Computed properties of Sn4SSe2Te (I-4m2)

Sn4SSe2Te was derived from Pb4SSe2Te (I-4m2; itself made from PbSe by substitution) by replacing Pb by Sn.

VASP relaxed the cell in r2SCAN, with PBE PAW potentials (S, Se, Sn_d, Te), a 500 eV cutoff, Gaussian smearing of 0.1 eV. A copy was also relaxed with PBEsol (VASP) and the machine-learned potential PET-MAD-S 1.6.

Computing times, on virtual CPUs of a shared Intel Xeon server
Method | k-points | One run
r2SCAN (VASP) | 8×8×8 | not given
r2SCAN (GPAW) | 8×8×8 | 5 min on 8 CPUs
PBEsol (VASP) | 8×8×8 | not given
TPSS (VASP) | 8×8×8 | not given
MGGAC (VASP) | 8×8×8 | not given
HSE06 (VASP) | 5×5×5 | not given
PET-MAD-S 1.6 | n/a | under 1 s on 1 CPU
One run is the wall time to compute the 8-atom cell from scratch, at fixed geometry with those k-points, plus any analysis of its bands, orbitals and charges, which differs between methods.

A machine-learned potential finds that this structure, once disturbed, distorts and gains at least 16 meV per atom. The formation energy's elemental references include the S8 molecule.

Property | Method and value
Formation energy (eV/atom) | r2SCAN gives −0.327, PBEsol gives −0.368, PET-MAD-S 1.6 gives −0.350
Volume per atom (Å³) | r2SCAN gives 28.00, PBEsol gives 27.01, PET-MAD-S 1.6 gives 28.18

It has no band gap in r2SCAN.

At 0 K, PET-MAD-S 1.6 finds it unstable, with imaginary vibration at the zone centre (down to 119i cm⁻¹).

The crystal is tetragonal (I-4m2). Its primitive cell in JSON:
{"lattice_angstrom": [[7.4291, 0.0046, 0.0], [2.4568, -7.0111, 0.0], [-4.943, 3.5033, -4.2995]], "species": ["S", "Se", "Se", "Te", "Sn", "Sn", "Sn", "Sn"], "fractional": [[0.75, 0.25, 0.5], [0.0, 0.0, 0.0], [0.25, 0.75, 0.5], [0.5, 0.5, 0.0], [0.242, 0.242, 0.0], [0.5083, 0.0083, 0.5], [0.758, 0.758, 0.0], [0.9917, 0.4917, 0.5]]}